Crystal record: YGaPbSi (P4/mmm)

This crystal was derived from YGaGe2 (P4/mmm) by making a 1 + 1 superlattice of Ge and Si (001) planes, then replacing Ge by Pb.

How was it computed?
The geometry is from r2SCAN (our DFT code, 500 eV cutoff) under symmetry constraints. Values from the hybrid HSE06 (our DFT code) and PBEsol (our DFT code) follow a separate relaxation.

Computing times, on virtual CPUs of a shared AMD EPYC server
Method | k-points | One run
r2SCAN (our DFT code) | 9×9×5 | 56 s on 1 CPU
r2SCAN (GPAW) | 9×9×5 | not given
PBEsol (our DFT code) | 9×9×5 | 31 s on 1 CPU
r2SCAN+SOC (our DFT code) | 9×9×5 | 73 s on 2 CPUs
rMGGAC (VASP) | 9×9×5 | not given
HSE06 (our DFT code) | 7×7×4 | 68 s on 4 CPUs
HISS+SOC (our DFT code) | 7×7×4 | 2.3 min on 16 CPUs
One run is the wall time to compute the 8-atom cell from scratch, at fixed geometry with those k-points, plus any analysis of its bands, orbitals and charges, which differs between methods.

A machine-learned potential finds that this structure, once disturbed, distorts and gains at least 16 meV per atom. HSE06 tends to make a metal's bands too wide and its moments too large, so a GGA is often nearer to measurement. The density of states is a broadened average over interpolated bands, and can be 20% or more from the value at the Fermi level itself. A review of the runs doubts the density of states from HSE06 (our DFT code) and HISS+SOC (our DFT code), as the k-mesh, or the interpolation on it, may be too coarse.

Where are the atoms?
The crystal is tetragonal (P4/mmm). Its primitive cell in extended XYZ format, in Å:
8
Lattice="4.3873 0 0 0 4.3873 0 0 0 9.2333" pbc="T T T"
Ga 2.194 2.194 0.574
Ga 2.194 2.194 4.043
Si 0 2.194 2.308
Si 2.194 0 2.308
Pb 0 2.194 6.925
Pb 2.194 0 6.925
Y 0 0 0.361
Y 0 0 4.256

What is known of its stability?
At 0 K, PBEsol finds no imaginary vibration at the zone centre, though the machine-learned potential SevenNet-l3i5 finds it unstable, with imaginary vibration in a supercell of 32 atoms (down to 33i cm⁻¹).

What does the calculation predict?
Formation energy (eV/atom): r2SCAN gives −0.344, HSE06 gives −0.357, PBEsol gives −0.393
Volume per atom (Å³): r2SCAN gives 22.22, HSE06 gives 22.05, PBEsol gives 21.48
Bulk modulus (GPa): HSE06 gives 63, PBEsol gives 66
Density of states at E_F (states/eV per atom): r2SCAN gives 0.44, HSE06 gives 0.40, PBEsol gives 0.48
Shear modulus (GPa): PBEsol gives 28
Debye temperature from elasticity (K): PBEsol gives 232

It has no band gap in r2SCAN. It has none in HSE06 or HISS+SOC either. The machine-learned potential SevenNet-l3i5 disagrees on the Debye temperature from elasticity, giving 160 K.